Relaxed structures: Pt2Cu5Ge

Films of Pt2Cu5Ge with (100) faces were cut to different thicknesses. Each has the bulk's composition, and bare surfaces. Indices refer to the conventional cell of the ordered crystal (Pbam). The in-plane lattice was held at the bulk's, and all atoms relaxed.

The (100) surface of Pt2Cu5Ge (Pbam), 5.2 Å film, relaxed in r2SCAN:
16
Lattice="10.5506 0 0 0 3.6941 0 0 0 18.0116" pbc="T T F"
Ge 0.026 1.847 6.557
Cu 7.636 1.847 6.751
Pt 1.416 0 7.527
Pt 9.193 0 7.62
Cu 4.023 0 7.775
Cu 6.597 0 7.901
Cu 2.71 1.847 8.82
Cu 5.327 1.847 8.848
Cu 0.052 1.847 9.164
Cu 7.985 1.847 9.192
Cu 1.321 0 10.11
Cu 9.298 0 10.236
Pt 3.917 0 10.392
Pt 6.691 0 10.485
Cu 2.361 1.847 11.261
Ge 5.301 1.847 11.455

The (100) surface of Pt2Cu5Ge (Pbam), 5.2 Å film, relaxed in PBEsol:
16
Lattice="10.4808 0 0 0 3.6926 0 0 0 18.0116" pbc="T T F"
Ge 0.012 1.846 6.573
Cu 7.613 1.846 6.765
Pt 1.402 0 7.539
Pt 9.132 0 7.66
Cu 3.996 0 7.763
Cu 6.551 0 7.898
Cu 2.686 1.846 8.808
Cu 5.291 1.846 8.844
Cu 0.05 1.846 9.167
Cu 7.927 1.846 9.204
Cu 1.311 0 10.113
Cu 9.236 0 10.249
Pt 3.891 0 10.351
Pt 6.642 0 10.473
Cu 2.373 1.846 11.246
Ge 5.253 1.846 11.438

The (100) surface of Pt2Cu5Ge (Pbam), 7.9 Å film, relaxed in r2SCAN:
24
Lattice="10.5506 0 0 0 3.6941 0 0 0 20.6347" pbc="T T F"
Cu 3.77 0 6.741
Pt 1.24 0 6.884
Ge 10.278 1.847 7.211
Cu 7.768 1.847 7.536
Cu 5.225 1.847 7.719
Cu 2.648 1.847 7.99
Pt 9.337 0 8.624
Cu 6.647 0 8.657
Pt 4.01 0 9.264
Cu 1.391 0 9.417
Cu 7.953 1.847 10.005
Cu 0 1.847 10.317
Ge 5.275 1.847 10.317
Cu 2.598 1.847 10.63
Cu 9.16 0 11.217
Pt 6.54 0 11.371
Pt 1.214 0 12.011
Cu 3.904 0 11.978
Cu 7.902 1.847 12.645
Cu 5.325 1.847 12.916
Cu 2.782 1.847 13.099
Ge 0.272 1.847 13.423
Pt 9.311 0 13.751
Cu 6.781 0 13.894

The (100) surface of Pt2Cu5Ge (Pbam), 7.9 Å film, relaxed in PBEsol:
24
Lattice="10.4808 0 0 0 3.6926 0 0 0 20.6347" pbc="T T F"
Cu 3.763 0 6.756
Pt 1.247 0 6.883
Ge 10.237 1.846 7.275
Cu 7.724 1.846 7.566
Cu 5.189 1.846 7.734
Cu 2.628 1.846 8
Pt 9.27 0 8.649
Cu 6.599 0 8.673
Pt 3.98 0 9.268
Cu 1.375 0 9.406
Cu 7.899 1.846 10.02
Cu 0 1.846 10.317
Ge 5.24 1.846 10.317
Cu 2.581 1.846 10.614
Cu 9.106 0 11.229
Pt 6.501 0 11.366
Pt 1.21 0 11.986
Cu 3.882 0 11.962
Cu 7.853 1.846 12.635
Cu 5.291 1.846 12.901
Cu 2.756 1.846 13.068
Ge 0.243 1.846 13.36
Pt 9.233 0 13.752
Cu 6.718 0 13.879

The (100) surface of Pt2Cu5Ge (Pbam), 10.5 Å film, relaxed in r2SCAN:
32
Lattice="10.5506 0 0 0 3.6941 0 0 0 23.2578" pbc="T T F"
Cu 3.819 0 6.708
Pt 1.273 0 6.787
Ge 10.332 1.847 7.217
Cu 7.814 1.847 7.56
Cu 5.268 1.847 7.709
Cu 2.694 1.847 7.921
Cu 6.681 0 8.674
Pt 9.359 0 8.652
Pt 4.05 0 9.242
Cu 1.435 0 9.29
Cu 7.967 1.847 10.043
Cu 0.016 1.847 10.227
Ge 5.319 1.847 10.338
Cu 2.65 1.847 10.577
Cu 9.174 0 11.318
Pt 6.555 0 11.421
Pt 1.28 0 11.837
Cu 3.899 0 11.939
Cu 7.926 1.847 12.68
Ge 0.044 1.847 12.92
Cu 5.291 1.847 13.031
Cu 2.692 1.847 13.215
Cu 6.71 0 13.968
Pt 9.325 0 14.016
Cu 1.405 0 14.583
Pt 4.083 0 14.606
Cu 7.969 1.847 15.337
Cu 10.543 1.847 15.548
Cu 2.539 1.847 15.698
Ge 5.056 1.847 16.041
Pt 6.548 0 16.471
Cu 9.094 0 16.549

The (100) surface of Pt2Cu5Ge (Pbam), 10.5 Å film, relaxed in PBEsol:
32
Lattice="10.4808 0 0 0 3.6926 0 0 0 23.2578" pbc="T T F"
Cu 3.805 0 6.732
Pt 1.275 0 6.797
Ge 10.284 1.846 7.284
Cu 7.765 1.846 7.598
Cu 5.227 1.846 7.733
Cu 2.667 1.846 7.941
Cu 6.63 0 8.7
Pt 9.289 0 8.685
Cu 1.416 0 9.294
Pt 4.015 0 9.253
Cu 7.912 1.846 10.067
Cu 0.02 1.846 10.235
Ge 5.28 1.846 10.343
Cu 2.63 1.846 10.576
Cu 9.118 0 11.331
Pt 6.514 0 11.425
Pt 1.273 0 11.833
Cu 3.878 0 11.927
Cu 7.87 1.846 12.681
Ge 0.04 1.846 12.915
Cu 5.26 1.846 13.023
Cu 2.672 1.846 13.191
Cu 6.656 0 13.964
Pt 9.255 0 14.005
Cu 1.389 0 14.558
Pt 4.048 0 14.572
Cu 7.908 1.846 15.317
Cu 10.468 1.846 15.525
Cu 2.525 1.846 15.66
Ge 5.043 1.846 15.973
Pt 6.515 0 16.46
Cu 9.045 0 16.526

The (100) surface of Pt2Cu5Ge (Pbam), 13.1 Å film, relaxed in r2SCAN:
40
Lattice="10.5506 0 0 0 3.6941 0 0 0 25.8809" pbc="T T F"
Cu 3.809 0 6.684
Pt 1.263 0 6.766
Ge 10.324 1.847 7.214
Cu 7.811 1.847 7.567
Cu 5.261 1.847 7.667
Cu 2.686 1.847 7.891
Cu 6.674 0 8.682
Pt 9.355 0 8.653
Pt 4.038 0 9.217
Cu 1.415 0 9.273
Cu 7.965 1.847 10.054
Ge 5.38 1.847 10.243
Cu 10.547 1.847 10.227
Cu 2.614 1.847 10.529
Cu 9.154 0 11.33
Pt 6.542 0 11.458
Pt 1.247 0 11.827
Cu 3.868 0 11.834
Cu 7.915 1.847 12.713
Ge 0 1.847 12.94
Cu 5.275 1.847 12.94
Cu 2.636 1.847 13.168
Cu 6.683 0 14.047
Pt 9.304 0 14.054
Pt 4.009 0 14.423
Cu 1.396 0 14.551
Cu 7.936 1.847 15.352
Ge 5.171 1.847 15.638
Cu 0.004 1.847 15.654
Cu 2.586 1.847 15.827
Cu 9.135 0 16.608
Pt 6.513 0 16.664
Pt 1.196 0 17.228
Cu 3.877 0 17.198
Cu 7.865 1.847 17.99
Cu 5.29 1.847 18.214
Cu 2.74 1.847 18.314
Ge 0.226 1.847 18.667
Pt 9.288 0 19.115
Cu 6.741 0 19.197

The (100) surface of Pt2Cu5Ge (Pbam), 13.1 Å film, relaxed in PBEsol:
40
Lattice="10.4808 0 0 0 3.6926 0 0 0 25.8809" pbc="T T F"
Cu 3.787 0 6.712
Pt 1.257 0 6.786
Ge 10.272 1.846 7.297
Cu 7.755 1.846 7.618
Cu 5.215 1.846 7.698
Cu 2.654 1.846 7.918
Cu 6.617 0 8.72
Pt 9.278 0 8.699
Pt 3.999 0 9.231
Cu 1.394 0 9.285
Cu 7.906 1.846 10.09
Cu 10.479 1.846 10.243
Ge 5.329 1.846 10.264
Cu 2.596 1.846 10.538
Cu 9.097 0 11.352
Pt 6.498 0 11.472
Pt 1.241 0 11.829
Cu 3.845 0 11.834
Cu 7.86 1.846 12.724
Ge 0 1.846 12.94
Cu 5.24 1.846 12.94
Cu 2.621 1.846 13.157
Cu 6.636 0 14.047
Pt 9.24 0 14.052
Pt 3.982 0 14.409
Cu 1.384 0 14.529
Cu 7.885 1.846 15.343
Cu 0.002 1.846 15.638
Ge 5.152 1.846 15.617
Cu 2.575 1.846 15.791
Cu 9.087 0 16.596
Pt 6.482 0 16.65
Pt 1.203 0 17.182
Cu 3.864 0 17.161
Cu 7.827 1.846 17.963
Cu 5.265 1.846 18.183
Cu 2.725 1.846 18.263
Ge 0.209 1.846 18.584
Pt 9.224 0 19.095
Cu 6.694 0 19.169
